Relaxed structures: InGa2Al5N8

One point defect at a time was put into InGa2Al5N8: Al-on-Ga antisite; H interstitial. The perfect cell has 32 atoms. Its lattice was held, and the atoms relaxed.

InGa2Al5N8 (C222), relaxed in r2SCAN (VASP):
{"group": "C222", "cell": {"a": 8.958, "b": 8.967, "c": 4.474}, "sites": [["Al", "2d", 0, 0, 0.5], ["Al", "4e", 0.244, 0, 0], ["Al", "4k", 0.25, 0.25, 0.4959], ["Ga", "4g", 0, 0.2438, 0], ["In", "2c", 0, 0.5, 0.5], ["N", "8l", 0.127, 0.121, 0.737], ["N", "8l", 0.1389, 0.367, 0.2278]]}

InGa2Al5N8 (C222), relaxed in PBEsol (VASP):
{"group": "C222", "cell": {"a": 8.953, "b": 8.976, "c": 4.478}, "sites": [["Al", "2d", 0, 0, 0.5], ["Al", "4e", 0.2443, 0, 0], ["Al", "4k", 0.25, 0.25, 0.4968], ["Ga", "4g", 0, 0.2438, 0], ["In", "2c", 0, 0.5, 0.5], ["N", "8l", 0.1268, 0.1213, 0.7379], ["N", "8l", 0.1382, 0.3668, 0.2279]]}

InGa2Al5N8 (C222), relaxed in N12 (VASP):
{"group": "C222", "cell": {"a": 8.878, "b": 8.897, "c": 4.437}, "sites": [["Al", "2d", 0, 0, 0.5], ["Al", "4e", 0.2439, 0, 0], ["Al", "4k", 0.25, 0.25, 0.4958], ["Ga", "4g", 0, 0.2436, 0], ["In", "2c", 0, 0.5, 0.5], ["N", "8l", 0.1271, 0.1209, 0.7366], ["N", "8l", 0.1391, 0.3669, 0.2274]]}

A neutral Al-on-Ga antisite in InGa2Al5N8 (C222), 32-atom cell, relaxed in r2SCAN (VASP):
32
Lattice="4.4837 -4.479 4.474 4.4837 4.479 4.474 -4.4837 4.479 4.474" pbc="T T T"
N 1.087 1.142 1.18
Al 2.241 2.246 2.263
N -1.082 1.142 3.299
N 3.294 1.242 3.452
N 1.224 3.266 3.486
Al 4.478 -2.299 4.473
Ga 2.186 0 4.474
Al 0.008 2.193 4.473
Al 4.478 2.299 4.475
Ga -2.296 4.479 4.474
Al 2.294 4.479 4.474
N 3.294 -1.242 5.496
N -1.192 3.232 5.498
N 3.368 3.376 5.619
N 1.082 1.138 5.653
In 4.49 -0.005 6.718
Al 2.243 2.247 6.723
In 0.006 4.484 6.704
Al 4.478 4.479 6.705
N 5.566 3.341 7.769
N 3.291 1.247 7.924
N 1.188 3.232 7.928
Al 4.492 2.286 8.949
Ga 2.296 4.479 8.948
N 5.707 1.213 9.936
N 1.188 5.726 9.968
N 3.402 3.337 10.123
Al 6.725 2.233 11.159
Al 4.478 4.479 11.191
Al 2.243 6.711 11.173
N 5.57 3.337 12.242
N 3.368 5.582 12.277

A neutral Al-on-Ga antisite in InGa2Al5N8 (C222), 32-atom cell, relaxed in PBEsol (VASP):
32
Lattice="4.4879 -4.4765 4.4781 4.4879 4.4765 4.4781 -4.4879 4.4765 4.4781" pbc="T T T"
N 1.09 1.139 1.176
Al 2.243 2.244 2.261
N -1.086 1.139 3.306
N 3.295 1.235 3.455
N 1.223 3.265 3.485
Al 4.482 -2.295 4.477
Ga 2.188 0 4.478
Al 0.007 2.193 4.477
Al 4.482 2.295 4.479
Ga -2.298 4.477 4.478
Al 2.296 4.477 4.478
N 3.295 -1.235 5.501
N -1.196 3.237 5.502
N 3.372 3.372 5.623
N 1.086 1.135 5.654
In 4.494 -0.004 6.724
Al 2.245 2.245 6.725
In 0.006 4.481 6.71
Al 4.482 4.476 6.712
N 5.574 3.342 7.78
N 3.292 1.24 7.932
N 1.192 3.237 7.935
Al 4.495 2.283 8.957
Ga 2.298 4.477 8.956
N 5.711 1.212 9.949
N 1.192 5.716 9.977
N 3.402 3.338 10.129
Al 6.731 2.233 11.174
Al 4.482 4.477 11.201
Al 2.245 6.708 11.187
N 5.578 3.338 12.258
N 3.372 5.581 12.289

A neutral Al-on-Ga antisite in InGa2Al5N8 (C222), 32-atom cell, relaxed in N12 (VASP):
32
Lattice="4.4484 -4.4391 4.4371 4.4484 4.4391 4.4371 -4.4484 4.4391 4.4371" pbc="T T T"
N 1.078 1.133 1.173
Al 2.225 2.227 2.246
N -1.072 1.133 3.271
N 3.268 1.231 3.425
N 1.217 3.234 3.462
Al 4.441 -2.281 4.438
Ga 2.167 0 4.437
Al 0.008 2.173 4.438
Al 4.441 2.281 4.436
Ga -2.28 4.439 4.437
Al 2.279 4.439 4.437
N 3.268 -1.231 5.449
N -1.185 3.2 5.451
N 1.071 1.127 5.609
N 3.341 3.347 5.573
In 0.009 4.442 6.646
Al 4.441 4.441 6.649
In 4.457 -0.003 6.665
Al 2.223 2.228 6.667
N 5.52 3.312 7.702
N 3.263 1.239 7.86
N 1.179 3.2 7.866
Al 4.457 2.266 8.873
Ga 2.28 4.439 8.874
N 5.665 1.205 9.849
N 1.179 5.678 9.882
N 3.376 3.306 10.041
Al 6.673 2.212 11.065
Al 4.441 4.437 11.099
Al 2.223 6.651 11.082
N 5.526 3.306 12.138
N 3.341 5.532 12.175

A neutral H interstitial in InGa2Al5N8 (C222), 32-atom cell, relaxed in r2SCAN (VASP):
33
Lattice="4.4837 -4.479 4.474 4.4837 4.479 4.474 -4.4837 4.479 4.474" pbc="T T T"
N 1.074 1.13 1.149
N -1.081 1.153 3.257
N 3.287 1.245 3.425
N 1.192 3.229 3.418
Ga 2.181 -0.006 4.429
Al 0.005 2.201 4.442
Al 4.39 -2.338 4.488
N 3.268 -1.237 5.474
N -1.199 3.231 5.46
N 1.072 1.13 5.608
N 3.401 3.349 5.608
Al 2.264 2.212 6.607
In 4.485 -0.008 6.68
Al -2.248 2.258 6.675
In 0.019 4.474 6.678
Al 4.48 4.475 6.681
N -1.102 1.13 7.735
N 5.558 3.348 7.736
N 3.283 1.248 7.885
N 1.317 3.094 8.058
H 1.945 2.48 8.614
Ga 2.182 -0.02 8.915
Ga 6.756 -0.007 8.917
Al 4.488 2.303 8.906
Al -0.001 6.776 8.904
Ga 2.331 4.585 8.959
N 5.674 1.264 9.917
N 1.177 5.749 9.952
N 3.391 3.35 10.087
Al 6.701 2.244 11.141
Al 2.238 2.238 11.18
Al 4.478 4.477 11.154
N 5.557 3.346 12.211

A neutral H interstitial in InGa2Al5N8 (C222), 32-atom cell, relaxed in PBEsol (VASP):
33
Lattice="4.4879 -4.4765 4.4781 4.4879 4.4765 4.4781 -4.4879 4.4765 4.4781" pbc="T T T"
N 1.077 1.13 1.144
N -1.085 1.151 3.264
N 3.289 1.236 3.427
N 1.196 3.234 3.422
Ga 2.182 -0.006 4.433
Al 0.004 2.202 4.444
Al 4.394 -2.329 4.492
N 3.267 -1.228 5.482
N -1.2 3.235 5.467
N 1.073 1.127 5.608
N 3.403 3.351 5.607
Al 2.265 2.212 6.602
In 4.487 -0.005 6.689
Al -2.25 2.257 6.686
In 0.016 4.468 6.689
Al 4.484 4.473 6.688
N -1.105 1.128 7.746
N 5.564 3.348 7.749
N 3.278 1.247 7.895
N 1.321 3.103 8.06
H 1.967 2.464 8.609
Ga 2.183 -0.019 8.924
Ga 6.765 -0.006 8.922
Al 4.492 2.298 8.917
Al -0.001 6.77 8.912
Ga 2.332 4.582 8.968
N 5.68 1.25 9.932
N 1.179 5.74 9.962
N 3.391 3.349 10.093
Al 2.24 2.237 11.185
Al 6.708 2.242 11.157
Al 4.482 4.474 11.165
N 5.565 3.347 12.227

A neutral H interstitial in InGa2Al5N8 (C222), 32-atom cell, relaxed in N12 (VASP):
33
Lattice="4.4484 -4.4391 4.4371 4.4484 4.4391 4.4371 -4.4484 4.4391 4.4371" pbc="T T T"
N 1.063 1.118 1.141
N -1.07 1.146 3.226
N 3.261 1.232 3.395
N 1.185 3.198 3.389
Ga 2.161 -0.008 4.391
Al 0.008 2.183 4.407
Al 4.353 -2.318 4.451
N 3.239 -1.228 5.428
N -1.194 3.201 5.409
N 1.062 1.119 5.562
N 3.376 3.318 5.562
In 4.45 -0.009 6.621
Al -2.23 2.241 6.62
Al 2.239 2.198 6.553
In 0.025 4.431 6.619
Al 4.444 4.435 6.624
N -1.093 1.121 7.668
N 5.511 3.319 7.669
N 3.257 1.236 7.816
N 1.321 3.053 8.016
H 1.942 2.46 8.579
Ga 2.161 -0.019 8.838
Ga 6.705 -0.008 8.843
Al 4.449 2.284 8.828
Al -0.002 6.716 8.828
Ga 2.314 4.552 8.883
N 5.63 1.259 9.826
N 1.168 5.701 9.868
N 3.365 3.32 10.004
Al 6.645 2.223 11.048
Al 2.22 2.216 11.084
Al 4.442 4.436 11.06
N 5.511 3.316 12.107
